Relaxed structures: In2GaPSb2

In In2GaPSb2, every Sb atom was replaced by As or Bi. Each began in the structure of In2GaPSb2, and the atoms and the lattice relaxed within its symmetry.

In2GaPAs2 (I-4m2), relaxed in revTPSS (VASP):
{"group": "I-4m2", "cell": {"a": 4.165, "c": 17.8}, "sites": [["As", "4f", 0, 0.5, 0.0762], ["Ga", "2b", 0, 0, 0.5], ["In", "4e", 0, 0, 0.1662], ["P", "2d", 0, 0.5, 0.75]]}

In2GaPAs2 (I-4m2), relaxed in LDA (CP2K):
{"group": "I-4m2", "cell": {"a": 4.119, "c": 17.583}, "sites": [["As", "4f", 0, 0.5, 0.0767], ["Ga", "2b", 0, 0, 0.5], ["In", "4e", 0, 0, 0.1665], ["P", "2d", 0, 0.5, 0.75]]}

In2GaPBi2 (I-4m2), relaxed in PBEsol (VASP):
{"group": "I-4m2", "cell": {"a": 4.442, "c": 19.062}, "sites": [["Bi", "4f", 0, 0.5, 0.0828], ["Ga", "2b", 0, 0, 0.5], ["In", "4e", 0, 0, 0.1778], ["P", "2d", 0, 0.5, 0.75]]}

In2GaPBi2 (I-4m2), relaxed in revTPSS (VASP):
{"group": "I-4m2", "cell": {"a": 4.468, "c": 19.142}, "sites": [["Bi", "4f", 0, 0.5, 0.0824], ["Ga", "2b", 0, 0, 0.5], ["In", "4e", 0, 0, 0.1773], ["P", "2d", 0, 0.5, 0.75]]}

In2GaPBi2 (I-4m2), relaxed in LDA (CP2K):
{"group": "I-4m2", "cell": {"a": 4.403, "c": 18.807}, "sites": [["Bi", "4f", 0, 0.5, 0.0826], ["Ga", "2b", 0, 0, 0.5], ["In", "4e", 0, 0, 0.1771], ["P", "2d", 0, 0.5, 0.75]]}

In2GaPBi2 (I-4m2), held on the lattice of In2GaPSb2, relaxed in r2SCAN (VASP):
{"group": "I-4m2", "cell": {"a": 4.382, "c": 18.624}, "sites": [["Bi", "4f", 0, 0.5, 0.0825], ["Ga", "2b", 0, 0, 0.5], ["In", "4e", 0, 0, 0.1777], ["P", "2d", 0, 0.5, 0.75]]}

In2GaPBi2 (I-4m2), held on the lattice of In2GaPSb2, relaxed in PBEsol (VASP):
{"group": "I-4m2", "cell": {"a": 4.363, "c": 18.521}, "sites": [["Bi", "4f", 0, 0.5, 0.0827], ["Ga", "2b", 0, 0, 0.5], ["In", "4e", 0, 0, 0.178], ["P", "2d", 0, 0.5, 0.75]]}

In2GaPBi2 (I-4m2), held on the lattice of In2GaPSb2, relaxed in revTPSS (VASP):
{"group": "I-4m2", "cell": {"a": 4.383, "c": 18.609}, "sites": [["Bi", "4f", 0, 0.5, 0.0823], ["Ga", "2b", 0, 0, 0.5], ["In", "4e", 0, 0, 0.1777], ["P", "2d", 0, 0.5, 0.75]]}

In2GaPBi2 (I-4m2), held on the lattice of In2GaPSb2, relaxed in LDA (CP2K):
{"group": "I-4m2", "cell": {"a": 4.329, "c": 18.364}, "sites": [["Bi", "4f", 0, 0.5, 0.0825], ["Ga", "2b", 0, 0, 0.5], ["In", "4e", 0, 0, 0.1773], ["P", "2d", 0, 0.5, 0.75]]}
